Relaxed structures: Y6AsN2S2

In Y6AsN2S2, one Y atom in 24 (site 1 of 2) was replaced by Sc or Ti. All runs used one cell of 44 atoms, in which the atoms and the lattice relaxed.

Sc substituting for Y (site 1 of 2) in Y6AsN2S2 (C2/m), 1 in 24, relaxed in r2SCAN:
44
Lattice="5.3506 5.6221 -6.1818 5.3506 -5.6221 -6.1818 -7.4932 5.6221 -6.1839" pbc="T T T"
N 2.168 3.85 -15.411
Sc 3.023 5.622 -14.163
Y 3.283 2.036 -14.085
Y 0.075 3.612 -14.08
Y 0.075 7.633 -14.08
S 1.067 1.81 -12.361
S 7.49 1.815 -12.368
S -2.135 3.802 -12.356
S 4.254 3.864 -12.406
As 1.101 5.622 -12.388
S -2.135 7.443 -12.356
Y 5.267 2.033 -10.661
Y 2.225 0 -10.592
Y 8.642 0 -10.566
Y -1.145 1.985 -10.625
Y 2.061 3.604 -10.64
Y -0.987 5.622 -10.597
Y 2.061 7.64 -10.64
Y -1.145 9.259 -10.625
N 3.217 -1.851 -9.276
N 3.217 1.851 -9.276
N -0.004 3.752 -9.271
N 6.417 3.774 -9.28
N -0.004 7.492 -9.271
N -3.182 1.772 -9.229
Y 4.217 0 -7.961
Y -5.417 5.622 -7.966
Y 0.997 5.622 -7.96
Y 4.357 -3.605 -7.908
Y 1.142 -1.996 -7.9
Y 1.142 1.996 -7.9
Y -2.067 3.586 -7.903
Y 4.357 3.605 -7.908
As 2.158 0 -6.171
S -1.097 1.758 -6.224
S -4.284 3.812 -6.179
S 2.139 3.808 -6.186
As -1.072 5.622 -6.194
As 5.348 5.622 -6.188
Y 3.136 -2.021 -4.455
Y 3.136 2.021 -4.455
Y -0.083 3.59 -4.479
Y 0.077 0 -4.411
N 1.067 1.848 -3.098

Sc substituting for Y (site 1 of 2) in Y6AsN2S2 (C2/m), 1 in 24, relaxed in PBEsol:
44
Lattice="5.2882 5.5552 -6.1206 5.2882 -5.5552 -6.1206 -7.4019 5.5552 -6.1193" pbc="T T T"
N 2.142 3.793 -15.257
Sc 2.999 5.555 -14.022
Y 3.245 2.017 -13.939
Y 0.072 3.566 -13.933
Y 0.072 7.544 -13.933
S 4.204 3.827 -12.281
As 1.095 5.555 -12.263
S 1.057 1.786 -12.237
S 7.403 1.791 -12.243
S -2.106 3.76 -12.229
S -2.106 7.351 -12.229
Y 5.209 2.015 -10.562
Y 2.196 0 -10.486
Y 8.536 0 -10.463
Y -1.124 1.965 -10.521
Y 2.043 3.557 -10.536
Y -0.971 5.555 -10.49
Y 2.043 7.553 -10.536
Y -1.124 9.145 -10.521
N 3.179 -1.833 -9.183
N 3.179 1.833 -9.183
N 0 3.706 -9.178
N 6.346 3.722 -9.186
N 0 7.405 -9.178
N -3.146 1.762 -9.137
Y 4.173 0 -7.882
Y -5.349 5.555 -7.881
Y 0.991 5.555 -7.88
Y 4.303 -3.558 -7.824
Y 1.126 -1.975 -7.816
Y 1.126 1.975 -7.816
Y -2.043 3.538 -7.818
Y 4.303 3.558 -7.824
S -1.084 1.728 -6.161
As 2.135 0 -6.107
S -4.231 3.769 -6.116
S 2.114 3.765 -6.123
As -1.058 5.555 -6.132
As 5.284 5.555 -6.126
Y 3.106 -2.003 -4.413
Y 0.076 0 -4.362
Y 3.106 2.003 -4.413
Y -0.08 3.541 -4.441
N 1.057 1.833 -3.065

Ti substituting for Y (site 1 of 2) in Y6AsN2S2 (C2/m), 1 in 24, relaxed in r2SCAN:
44
Lattice="5.3517 5.5926 -6.1785 5.3517 -5.5926 -6.1785 -7.5053 5.5926 -6.1898" pbc="T T T"
N 2.176 3.932 -15.358
Ti 2.843 5.593 -14.282
Y 3.281 2.048 -14.077
Y 0.056 3.61 -14.073
Y 0.056 7.575 -14.073
S 1.061 1.801 -12.362
S 7.484 1.818 -12.38
S 4.24 3.867 -12.406
As 1.128 5.593 -12.4
S -2.14 3.772 -12.347
S -2.14 7.414 -12.347
Y 5.274 2.025 -10.662
Y 2.244 0 -10.598
Y 8.609 0 -10.588
Y -1.132 1.941 -10.617
Y 2.062 3.575 -10.634
Y -0.983 5.593 -10.603
Y 2.062 7.611 -10.634
Y -1.132 9.244 -10.617
N 3.23 -1.845 -9.276
N 3.23 1.845 -9.276
N -0.006 3.713 -9.269
N 6.408 3.755 -9.276
N -0.006 7.472 -9.269
N -3.175 1.66 -9.18
Y -5.421 5.593 -7.974
Y 0.998 5.593 -7.964
Y 4.352 -3.582 -7.904
Y 1.115 -1.959 -7.896
Y 4.221 0 -7.949
Y 1.115 1.959 -7.896
Y -2.071 3.545 -7.899
Y 4.352 3.582 -7.904
As 2.172 0 -6.152
S -1.112 1.725 -6.227
S -4.291 3.792 -6.184
S 2.132 3.775 -6.201
As -1.072 5.593 -6.21
As 5.347 5.593 -6.194
Y -0.078 3.568 -4.484
Y 3.149 -2.03 -4.443
Y 0.087 0 -4.41
Y 3.149 2.03 -4.443
N 1.057 1.837 -3.097

Ti substituting for Y (site 1 of 2) in Y6AsN2S2 (C2/m), 1 in 24, relaxed in PBEsol:
44
Lattice="5.2867 5.5256 -6.115 5.2867 -5.5256 -6.115 -7.4073 5.5256 -6.1202" pbc="T T T"
N 2.148 3.859 -15.201
Ti 2.847 5.526 -14.107
Y 3.243 2.028 -13.927
Y 0.056 3.564 -13.92
Y 0.056 7.487 -13.92
S 4.182 3.845 -12.292
As 1.124 5.526 -12.271
S 1.051 1.779 -12.232
S 7.395 1.792 -12.245
S -2.107 3.729 -12.212
S -2.107 7.322 -12.212
Y 5.206 2.012 -10.565
Y 2.21 0 -10.487
Y 8.511 0 -10.468
Y -1.114 1.92 -10.505
Y 2.044 3.53 -10.525
Y -0.961 5.526 -10.491
Y 2.044 7.522 -10.525
Y -1.114 9.131 -10.505
N 3.185 -1.824 -9.179
N 3.185 1.824 -9.179
N 0 3.67 -9.172
N 6.338 3.701 -9.177
N 0 7.381 -9.172
N -3.139 1.667 -9.086
Y 4.177 0 -7.871
Y -5.349 5.526 -7.88
Y 0.994 5.526 -7.877
Y 4.297 -3.536 -7.818
Y 1.106 -1.941 -7.807
Y 1.106 1.941 -7.807
Y -2.043 3.497 -7.811
Y 4.297 3.536 -7.818
S -1.104 1.68 -6.177
As 2.152 0 -6.084
S -4.236 3.747 -6.117
S 2.108 3.734 -6.13
As -1.059 5.526 -6.143
As 5.278 5.526 -6.131
Y 3.12 -2.014 -4.396
Y 0.089 0 -4.357
Y 3.12 2.014 -4.396
Y -0.08 3.514 -4.45
N 1.052 1.824 -3.062
